Relaxed structures: PbGeSi14

One point defect at a time was put into PbGeSi14: Si vacancy (site 3 of 5); Si interstitial; Ge interstitial. The perfect cell has 32 atoms. Its lattice was held, and the atoms relaxed.

A neutral Si vacancy (site 3 of 5) in PbGeSi14 (P-42m), 32-atom cell, relaxed in PBEsol (GPAW):
31
Lattice="-5.533 0 -5.533 -5.533 0 5.533 5.533 11.0726 0" pbc="T T T"
Si -4.229 1.354 -4.251
Si -1.363 9.813 -4.269
Si -2.864 0.026 -2.805
Si -5.533 2.71 -2.766
Si 0 8.488 -2.766
Si -8.202 0.026 -2.728
Si -2.851 5.497 -2.735
Si -1.521 1.68 -1.721
Si -1.504 7.066 -1.55
Si -4.134 9.692 -1.454
Si -4.175 4.088 -1.371
Si -6.837 1.354 -1.282
Si 1.363 9.813 -1.264
Pb 0.129 5.366 -0.363
Si -8.299 2.701 0
Si -2.766 2.778 0
Si -2.766 8.37 0
Si 2.766 8.363 0
Ge -5.451 0.162 0.29
Pb -5.662 5.366 0.363
Si -1.358 4.088 1.371
Si 1.454 6.923 1.357
Si -4.029 7.066 1.55
Si -1.399 9.692 1.454
Si -4.012 1.68 1.721
Si -7.116 3.663 1.888
Si -2.682 5.497 2.735
Si 0 8.237 2.766
Si -3.95 3.663 3.645
Si -1.454 6.923 4.176
Ge -5.615 0.162 5.243

A neutral Si interstitial in PbGeSi14 (P-42m), 32-atom cell, relaxed in PBEsol (GPAW):
33
Lattice="-5.533 0 -5.533 -5.533 0 5.533 5.533 11.0726 0" pbc="T T T"
Si -1.251 9.726 -4.282
Si -4.035 1.498 -4.209
Si 0.156 8.359 -2.972
Si -5.58 2.696 -2.833
Si -2.687 10.947 -2.846
Si -3.057 3.509 -2.476
Si -3.091 6.035 -2.442
Si 1.559 9.666 -1.559
Si -6.89 1.274 -1.498
Si -1.324 1.498 -1.498
Si -1.309 7.209 -1.535
Si -4.096 9.689 -1.437
Si -4.758 6.037 -0.775
Si -4.801 3.649 -0.732
Pb 0.151 5.555 -0.151
Si 2.972 8.359 -0.156
Ge 0.162 11.061 -0.162
Si -8.149 2.726 -0.124
Si -2.7 2.696 0.047
Si -2.62 8.471 -0.031
Pb -6.691 4.651 1.158
Si -3.945 6.981 1.246
Si 1.535 7.209 1.309
Si -1.303 9.871 1.303
Si -4.035 1.274 1.357
Si -1.379 4.13 1.379
Si -5.409 2.726 2.616
Si 0.031 8.471 2.62
Si -8.219 0.115 2.686
Si -2.684 5.544 2.684
Si -3.928 3.97 3.928
Si -1.246 6.981 3.945
Ge -5.44 0.115 5.44

A neutral Ge interstitial in PbGeSi14 (P-42m), 32-atom cell, relaxed in PBEsol (GPAW):
33
Lattice="-5.533 0 -5.533 -5.533 0 5.533 5.533 11.0726 0" pbc="T T T"
Si -1.496 9.724 -4.28
Si -4.11 1.289 -4.11
Si -2.815 5.484 -2.815
Si -0.147 8.434 -2.849
Si -5.457 2.658 -2.748
Si -1.578 7.051 -1.578
Si -7.007 1.398 -1.474
Si -4.28 9.724 -1.496
Si -1.447 1.347 -1.447
Si -4.138 4.121 -1.404
Si 1.238 9.733 -1.423
Pb -5.834 6.019 -0.301
Ge -5.601 0.108 -0.068
Pb -0.064 5.613 -0.064
Si -2.849 8.434 -0.147
Si 2.633 8.364 -0.106
Ge -0.032 0.04 -0.032
Si -2.78 2.718 -0.038
Si -8.281 2.658 0.076
Si -1.423 9.733 1.238
Si -4.19 1.419 1.343
Si -1.354 3.938 1.439
Si -6.937 4.121 1.395
Ge -3.999 4.774 1.534
Si 1.451 7.027 1.451
Si -3.86 7.329 1.673
Si -0.106 8.364 2.633
Si 2.677 11.068 2.677
Si -5.571 2.718 2.753
Si -2.78 10.962 2.753
Si -2.117 5.007 3.416
Si -2.18 7.387 3.353
Si -4.094 3.938 4.179
